Relaxed structures: CoPt

In CoPt, one Pt atom in 16 was replaced by Si or Ti. All runs used one cell of 32 atoms, in which the atoms and the lattice relaxed.

Si substituting for Pt in CoPt (P4/mmm), 1 in 16, spin-polarized, relaxed in r2SCAN:
{"group": "I4/mmm", "cell": {"a": 7.511, "c": 15.095}, "sites": [["Co", "16n", 0, 0.2467, 0.3724], ["Co", "16n", 0, 0.2518, 0.1232], ["Pt", "2a", 0, 0, 0], ["Pt", "4c", 0, 0.5, 0], ["Pt", "4d", 0, 0.5, 0.25], ["Pt", "4e", 0, 0, 0.2448], ["Pt", "8f", 0.25, 0.25, 0.25], ["Pt", "8h", 0.2395, 0.2395, 0.5], ["Si", "2b", 0, 0, 0.5]]}

Si substituting for Pt in CoPt (P4/mmm), 1 in 16, spin-polarized, relaxed in PBEsol:
{"group": "I4/mmm", "cell": {"a": 7.472, "c": 14.692}, "sites": [["Co", "16n", 0, 0.2454, 0.3749], ["Co", "16n", 0, 0.2496, 0.1247], ["Pt", "2a", 0, 0, 0], ["Pt", "4c", 0, 0.5, 0], ["Pt", "4d", 0, 0.5, 0.25], ["Pt", "4e", 0, 0, 0.2491], ["Pt", "8f", 0.25, 0.25, 0.25], ["Pt", "8h", 0.2437, 0.2437, 0.5], ["Si", "2b", 0, 0, 0.5]]}

Si substituting for Pt in CoPt (P4/mmm), 1 in 16, spin-polarized, relaxed in r2SCAN+rVV10:
{"group": "I4/mmm", "cell": {"a": 7.484, "c": 15.023}, "sites": [["Co", "16n", 0, 0.2469, 0.3727], ["Co", "16n", 0, 0.2512, 0.1234], ["Pt", "2a", 0, 0, 0], ["Pt", "4c", 0, 0.5, 0], ["Pt", "4d", 0, 0.5, 0.25], ["Pt", "4e", 0, 0, 0.2456], ["Pt", "8f", 0.25, 0.25, 0.25], ["Pt", "8h", 0.2404, 0.2404, 0.5], ["Si", "2b", 0, 0, 0.5]]}

Ti substituting for Pt in CoPt (P4/mmm), 1 in 16, spin-polarized, relaxed in r2SCAN (doubtful):
{"group": "I4/mmm", "cell": {"a": 7.556, "c": 14.947}, "sites": [["Co", "16n", 0, 0.247, 0.1255], ["Co", "16n", 0, 0.2497, 0.3748], ["Pt", "2a", 0, 0, 0], ["Pt", "4c", 0, 0.5, 0], ["Pt", "4d", 0, 0.5, 0.25], ["Pt", "4e", 0, 0, 0.2541], ["Pt", "8f", 0.25, 0.25, 0.25], ["Pt", "8h", 0.2467, 0.2467, 0.5], ["Ti", "2b", 0, 0, 0.5]]}

Ti substituting for Pt in CoPt (P4/mmm), 1 in 16, spin-polarized, relaxed in PBEsol (doubtful):
{"group": "I4/mmm", "cell": {"a": 7.511, "c": 14.624}, "sites": [["Co", "16n", 0, 0.2486, 0.3749], ["Co", "16n", 0, 0.2492, 0.1249], ["Pt", "2a", 0, 0, 0], ["Pt", "4c", 0, 0.5, 0], ["Pt", "4d", 0, 0.5, 0.25], ["Pt", "4e", 0, 0, 0.2512], ["Pt", "8f", 0.25, 0.25, 0.25], ["Pt", "8h", 0.2466, 0.2466, 0.5], ["Ti", "2b", 0, 0, 0.5]]}

Ti substituting for Pt in CoPt (P4/mmm), 1 in 16, spin-polarized, relaxed in r2SCAN+rVV10 (doubtful):
{"group": "I4/mmm", "cell": {"a": 7.531, "c": 14.87}, "sites": [["Co", "16n", 0, 0.2475, 0.1254], ["Co", "16n", 0, 0.2496, 0.3748], ["Pt", "2a", 0, 0, 0], ["Pt", "4c", 0, 0.5, 0], ["Pt", "4d", 0, 0.5, 0.25], ["Pt", "4e", 0, 0, 0.2535], ["Pt", "8f", 0.25, 0.25, 0.25], ["Pt", "8h", 0.2468, 0.2468, 0.5], ["Ti", "2b", 0, 0, 0.5]]}
